Relaxed structures: Y6In2NO

The amount of S in Y6In2NO was varied, by putting it in place of one N atom in cells of 70 and 40 atoms. In each cell the atoms and the lattice relaxed.

Y6In2NO (Fm-3m), relaxed in HSE06:
{"group": "Fm-3m", "cell": {"a": 9.565}, "sites": [["In", "8c", 0.25, 0.25, 0.25], ["N", "4b", 0, 0, 0.5], ["O", "4a", 0, 0, 0], ["Y", "24e", 0, 0, 0.2526]]}

Y6In2NO (Fm-3m), relaxed in HISS:
{"group": "Fm-3m", "cell": {"a": 9.557}, "sites": [["In", "8c", 0.25, 0.25, 0.25], ["N", "4b", 0, 0, 0.5], ["O", "4a", 0, 0, 0], ["Y", "24e", 0, 0, 0.2526]]}

S substituting for N in Y6In2NO (Fm-3m), 14.3% S, relaxed in r2SCAN:
{"group": "R-3", "cell": {"a": 18.01, "c": 16.676}, "sites": [["In", "6c", 0, 0, 0.2504], ["In", "18f", 0.0476, 0.2381, 0.9167], ["In", "18f", 0.0476, 0.2377, 0.4168], ["N", "18f", 0.0477, 0.2379, 0.6667], ["O", "3b", 0, 0, 0.5], ["O", "18f", 0.0484, 0.242, 0.1693], ["S", "3a", 0, 0, 0], ["Y", "18f", 0.0023, 0.5005, 0.2504], ["Y", "18f", 0.0213, 0.6179, 0.5837], ["Y", "18f", 0.024, 0.1199, 0.5841], ["Y", "18f", 0.0251, 0.1257, 0.088], ["Y", "18f", 0.0259, 0.6206, 0.0822], ["Y", "18f", 0.0705, 0.8558, 0.2518], ["Y", "18f", 0.0726, 0.8575, 0.7481]]}

S substituting for N in Y6In2NO (Fm-3m), 14.3% S, relaxed in PBEsol:
{"group": "R-3", "cell": {"a": 17.819, "c": 16.497}, "sites": [["In", "6c", 0, 0, 0.2502], ["In", "18f", 0.0475, 0.238, 0.9168], ["In", "18f", 0.0477, 0.2378, 0.4168], ["N", "18f", 0.0478, 0.2378, 0.6668], ["O", "3b", 0, 0, 0.5], ["O", "18f", 0.0484, 0.242, 0.1693], ["S", "3a", 0, 0, 0], ["Y", "18f", 0.0024, 0.5007, 0.2502], ["Y", "18f", 0.0214, 0.6179, 0.5836], ["Y", "18f", 0.024, 0.1197, 0.584], ["Y", "18f", 0.0252, 0.126, 0.0882], ["Y", "18f", 0.0259, 0.6207, 0.0822], ["Y", "18f", 0.0707, 0.8559, 0.2517], ["Y", "18f", 0.0724, 0.8573, 0.7482]]}

S substituting for N in Y6In2NO (Fm-3m), 14.3% S, relaxed in HSE06:
{"group": "R-3", "cell": {"a": 17.981, "c": 16.649}, "sites": [["In", "6c", 0, 0, 0.2504], ["In", "18f", 0.0476, 0.2377, 0.4168], ["In", "18f", 0.0476, 0.2382, 0.9167], ["N", "18f", 0.0477, 0.2379, 0.6667], ["O", "3b", 0, 0, 0.5], ["O", "18f", 0.0484, 0.242, 0.1693], ["S", "3a", 0, 0, 0], ["Y", "18f", 0.0024, 0.5003, 0.2505], ["Y", "18f", 0.0213, 0.6178, 0.5839], ["Y", "18f", 0.024, 0.1201, 0.5842], ["Y", "18f", 0.025, 0.1253, 0.0878], ["Y", "18f", 0.026, 0.6207, 0.0822], ["Y", "18f", 0.0703, 0.8557, 0.2518], ["Y", "18f", 0.0728, 0.8577, 0.748]]}

S substituting for N in Y6In2NO (Fm-3m), 14.3% S, relaxed in HISS:
{"group": "R-3", "cell": {"a": 17.967, "c": 16.637}, "sites": [["In", "6c", 0, 0, 0.2504], ["In", "18f", 0.0476, 0.2377, 0.4168], ["In", "18f", 0.0476, 0.2382, 0.9167], ["N", "18f", 0.0477, 0.2379, 0.6666], ["O", "3b", 0, 0, 0.5], ["O", "18f", 0.0485, 0.2421, 0.1694], ["S", "3a", 0, 0, 0], ["Y", "18f", 0.0023, 0.5004, 0.2505], ["Y", "18f", 0.0214, 0.6178, 0.5838], ["Y", "18f", 0.024, 0.12, 0.5842], ["Y", "18f", 0.025, 0.1251, 0.0876], ["Y", "18f", 0.0259, 0.6207, 0.0822], ["Y", "18f", 0.0703, 0.8558, 0.2517], ["Y", "18f", 0.0727, 0.8577, 0.7481]]}

S substituting for N in Y6In2NO (Fm-3m), 25% S, relaxed in r2SCAN:
{"group": "Pm-3m", "cell": {"a": 9.667}, "sites": [["In", "8g", 0.2492, 0.2492, 0.2492], ["N", "3d", 0, 0, 0.5], ["O", "1a", 0, 0, 0], ["O", "3c", 0, 0.5, 0.5], ["S", "1b", 0.5, 0.5, 0.5], ["Y", "6e", 0, 0, 0.2521], ["Y", "6f", 0.2377, 0.5, 0.5], ["Y", "12h", 0, 0.2455, 0.5]]}

S substituting for N in Y6In2NO (Fm-3m), 25% S, relaxed in PBEsol:
{"group": "Pm-3m", "cell": {"a": 9.565}, "sites": [["In", "8g", 0.2494, 0.2494, 0.2494], ["N", "3d", 0, 0, 0.5], ["O", "1a", 0, 0, 0], ["O", "3c", 0, 0.5, 0.5], ["S", "1b", 0.5, 0.5, 0.5], ["Y", "6e", 0, 0, 0.2519], ["Y", "6f", 0.2374, 0.5, 0.5], ["Y", "12h", 0, 0.2458, 0.5]]}

S substituting for N in Y6In2NO (Fm-3m), 25% S, relaxed in HSE06:
{"group": "Pm-3m", "cell": {"a": 9.651}, "sites": [["In", "8g", 0.2492, 0.2492, 0.2492], ["N", "3d", 0, 0, 0.5], ["O", "1a", 0, 0, 0], ["O", "3c", 0, 0.5, 0.5], ["S", "1b", 0.5, 0.5, 0.5], ["Y", "6e", 0, 0, 0.2524], ["Y", "6f", 0.2387, 0.5, 0.5], ["Y", "12h", 0, 0.2455, 0.5]]}

S substituting for N in Y6In2NO (Fm-3m), 25% S, relaxed in HISS:
{"group": "Pm-3m", "cell": {"a": 9.643}, "sites": [["In", "8g", 0.2491, 0.2491, 0.2491], ["N", "3d", 0, 0, 0.5], ["O", "1a", 0, 0, 0], ["O", "3c", 0, 0.5, 0.5], ["S", "1b", 0.5, 0.5, 0.5], ["Y", "6e", 0, 0, 0.2523], ["Y", "6f", 0.2391, 0.5, 0.5], ["Y", "12h", 0, 0.2457, 0.5]]}
